Relaxed structures: TaTi19Rh12

A second Ta atom was put on Ti sites at different distances from the first, in Ta-doped Ti5Rh3. All runs used one cell of 32 atoms, in which the atoms and the lattice relaxed.

TaTi19Rh12 (I4/mmm), relaxed in r2SCAN:
{"group": "I4/mmm", "cell": {"a": 6.158, "c": 25.678}, "sites": [["Rh", "4d", 0, 0.5, 0.25], ["Rh", "4e", 0, 0, 0.25], ["Rh", "16m", 0.2478, 0.2478, 0.4407], ["Ta", "2a", 0, 0, 0], ["Ti", "2b", 0, 0, 0.5], ["Ti", "4c", 0, 0.5, 0], ["Ti", "4e", 0, 0, 0.1224], ["Ti", "4e", 0, 0, 0.3772], ["Ti", "8g", 0, 0.5, 0.1222], ["Ti", "16m", 0.2498, 0.2498, 0.1887]]}

TaTi19Rh12 (I4/mmm), relaxed in PBEsol:
{"group": "I4/mmm", "cell": {"a": 6.121, "c": 25.406}, "sites": [["Rh", "4d", 0, 0.5, 0.25], ["Rh", "4e", 0, 0, 0.25], ["Rh", "16m", 0.2472, 0.2472, 0.4396], ["Ta", "2a", 0, 0, 0], ["Ti", "2b", 0, 0, 0.5], ["Ti", "4c", 0, 0.5, 0], ["Ti", "4e", 0, 0, 0.1225], ["Ti", "4e", 0, 0, 0.3767], ["Ti", "8g", 0, 0.5, 0.1225], ["Ti", "16m", 0.2497, 0.2497, 0.1887]]}

TaTi9Rh6 (Cmmm), close pair, relaxed in r2SCAN:
{"group": "Cmmm", "cell": {"a": 6.181, "b": 25.78, "c": 3.069}, "sites": [["Rh", "4i", 0, 0.25, 0], ["Rh", "8q", 0.2437, 0.4396, 0.5], ["Ta", "2a", 0, 0, 0], ["Ti", "2b", 0, 0.5, 0], ["Ti", "4i", 0, 0.1224, 0], ["Ti", "4i", 0, 0.3766, 0], ["Ti", "8q", 0.2494, 0.1889, 0.5]]}

TaTi9Rh6 (Cmmm), close pair, relaxed in PBEsol:
{"group": "Cmmm", "cell": {"a": 6.149, "b": 25.59, "c": 3.037}, "sites": [["Rh", "4i", 0, 0.25, 0], ["Rh", "8q", 0.2426, 0.4381, 0.5], ["Ta", "2a", 0, 0, 0], ["Ti", "2b", 0, 0.5, 0], ["Ti", "4i", 0, 0.1226, 0], ["Ti", "4i", 0, 0.3759, 0], ["Ti", "8q", 0.2492, 0.189, 0.5]]}

TaTi9Rh6 (P4/mmm), middle pair, relaxed in r2SCAN:
{"group": "P4/mmm", "cell": {"a": 4.359, "c": 12.885}, "sites": [["Rh", "1b", 0, 0, 0.5], ["Rh", "1d", 0.5, 0.5, 0.5], ["Rh", "4i", 0, 0.5, 0.1205], ["Ta", "1a", 0, 0, 0], ["Ti", "1c", 0.5, 0.5, 0], ["Ti", "2g", 0, 0, 0.2465], ["Ti", "2h", 0.5, 0.5, 0.2453], ["Ti", "4i", 0, 0.5, 0.3779]]}

TaTi9Rh6 (P4/mmm), middle pair, relaxed in PBEsol:
{"group": "P4/mmm", "cell": {"a": 4.324, "c": 12.797}, "sites": [["Rh", "1b", 0, 0, 0.5], ["Rh", "1d", 0.5, 0.5, 0.5], ["Rh", "4i", 0, 0.5, 0.1236], ["Ta", "1a", 0, 0, 0], ["Ti", "1c", 0.5, 0.5, 0], ["Ti", "2g", 0, 0, 0.2475], ["Ti", "2h", 0.5, 0.5, 0.2463], ["Ti", "4i", 0, 0.5, 0.3781]]}

TaTi9Rh6 (Cm), far pair, relaxed in r2SCAN:
{"group": "Cm", "cell": {"a": 8.731, "b": 8.731, "c": 13.556, "beta": 108.78}, "sites": [["Rh", "2a", 0.1889, 0.5, 0.8826], ["Rh", "2a", 0.1928, 0, 0.8812], ["Rh", "2a", 0.2485, 0.5, 0.4993], ["Rh", "2a", 0.2507, 0, 0.4992], ["Rh", "2a", 0.3074, 0.5, 0.1191], ["Rh", "2a", 0.3116, 0, 0.1185], ["Rh", "4b", 0.0594, 0.2522, 0.1188], ["Rh", "4b", 0.4408, 0.2478, 0.8817], ["Rh", "4b", 0.4996, 0.2489, 0.4992], ["Ta", "2a", 0.0004, 0, 0.0004], ["Ta", "2a", 0.0619, 0, 0.624], ["Ti", "2a", 0, 0.5, 0.0005], ["Ti", "2a", 0.061, 0.5, 0.6217], ["Ti", "2a", 0.122, 0, 0.2443], ["Ti", "2a", 0.1227, 0.5, 0.2451], ["Ti", "2a", 0.3765, 0.5, 0.7564], ["Ti", "2a", 0.3796, 0, 0.7556], ["Ti", "2a", 0.4376, 0, 0.3756], ["Ti", "2a", 0.4384, 0.5, 0.3764], ["Ti", "4b", 0.1284, 0.2516, 0.7567], ["Ti", "4b", 0.1883, 0.2498, 0.3766], ["Ti", "4b", 0.2503, 0.2499, 0.0005], ["Ti", "4b", 0.3112, 0.2501, 0.6225], ["Ti", "4b", 0.372, 0.2502, 0.244]]}

TaTi9Rh6 (Cm), far pair, relaxed in PBEsol:
{"group": "Cm", "cell": {"a": 8.682, "b": 8.681, "c": 13.418, "beta": 108.87}, "sites": [["Rh", "2a", 0.1873, 0.5, 0.8809], ["Rh", "2a", 0.1927, 0, 0.8794], ["Rh", "2a", 0.2478, 0.5, 0.4991], ["Rh", "2a", 0.2512, 0, 0.4989], ["Rh", "2a", 0.3076, 0.5, 0.121], ["Rh", "2a", 0.3132, 0, 0.1206], ["Rh", "4b", 0.0604, 0.2529, 0.1208], ["Rh", "4b", 0.44, 0.247, 0.88], ["Rh", "4b", 0.4995, 0.2483, 0.499], ["Ta", "2a", 0.0004, 0, 0.0004], ["Ta", "2a", 0.0616, 0, 0.6236], ["Ti", "2a", 0, 0.5, 0.0006], ["Ti", "2a", 0.0612, 0.5, 0.6219], ["Ti", "2a", 0.122, 0, 0.2444], ["Ti", "2a", 0.1232, 0.5, 0.246], ["Ti", "2a", 0.3766, 0.5, 0.7563], ["Ti", "2a", 0.3792, 0, 0.7548], ["Ti", "2a", 0.4375, 0, 0.3755], ["Ti", "2a", 0.4385, 0.5, 0.3765], ["Ti", "4b", 0.1282, 0.2516, 0.7563], ["Ti", "4b", 0.1883, 0.2497, 0.3766], ["Ti", "4b", 0.2503, 0.2498, 0.0005], ["Ti", "4b", 0.3112, 0.2502, 0.6224], ["Ti", "4b", 0.3722, 0.2502, 0.2445]]}
